Crystal record: BaMg2Ag4 (I4/mmm)

The starting structure is a calculated one from the Alexandria database (agm003465163).

PBEsol: plane-wave DFT (VASP), gave the structure
HSE06: hybrid DFT (VASP), at the PBEsol geometry
SevenNet-0: machine-learned potential, relaxed for itself
r2SCAN: meta-GGA DFT (VASP), relaxed for itself

Computing times, on virtual CPUs of a shared Intel Xeon server
Method | k-points | One run
PBEsol (VASP) | 8×8×8 | 2.3 min on 2 CPUs
r2SCAN (VASP) | 8×8×8 | 93 s on 6 CPUs
TM (VASP) | 8×8×8 | 5.2 min on 8 CPUs
HSE06 (VASP) | 6×6×6 | 12 min on 16 CPUs
SevenNet-0 | n/a | under 1 s on 1 CPU
One run is the wall time to compute the 7-atom cell from scratch, at fixed geometry with those k-points, plus any analysis of its bands, orbitals and charges, which differs between methods. HSE06 (VASP) takes its exact exchange from every second k-point along each axis.

Optical values are for the mean permittivity over polarisations, from direct transitions, broadened by 0.1 eV or more, and lack excitons, local fields and phonons. They have a k-mesh of their own (12×12×12), which can leave them a few per cent off. Free electrons have Gaussian fillings of 0.2 eV here, and an assumed damping of 0.1 eV. In tests on known metals, the reflectance of orange or red light was typically 5 points off, but up to 30 in coloured ones such as copper and gold. In tests on known crystals, the index and extinction at 193 nm were typically 0.1 off, and at times 0.6. HSE06 tends to make a metal's bands too wide and its moments too large, so a GGA is often nearer to measurement. The density of states is a broadened average over interpolated bands, and can be 20% or more from the value at the Fermi level itself.

The crystal is tetragonal (I4/mmm). Its primitive cell in POSCAR format:
BaMg2Ag4
1.0
-3.6268 3.6268 2.8639
3.6268 -3.6268 2.8639
3.6268 3.6268 -2.8639
Mg Ag Ba
2 4 1
Direct
0.75 0.25 0.5
0.25 0.75 0.5
0.3079 0.3079 0.6159
0.6921 0.6921 0.3841
0.3079 0.6921 0
0.6921 0.3079 0
0 0 0

Formation energy (eV/atom): PBEsol gives −0.222, SevenNet-0 gives −0.230, r2SCAN gives −0.213
Volume per atom (Å³): PBEsol gives 21.53, SevenNet-0 gives 23.22, r2SCAN gives 22.33
Reflectance at 589 nm (%): PBEsol gives 70.3, r2SCAN gives 72.6
Refractive index at 589 nm: PBEsol gives 1.38, r2SCAN gives 1.39
Extinction coefficient at 193 nm: PBEsol gives 1.34, r2SCAN gives 1.28
Bulk modulus (GPa): SevenNet-0 gives 47
Density of states at E_F (states/eV per atom): PBEsol gives 0.33, HSE06 gives 0.23, r2SCAN gives 0.31

It has no band gap in PBEsol, and the states at the Fermi level are mainly Ag p and Ag d. It has none in HSE06 either.

At 0 K, SevenNet-0 finds no imaginary vibration in a supercell of 56 atoms.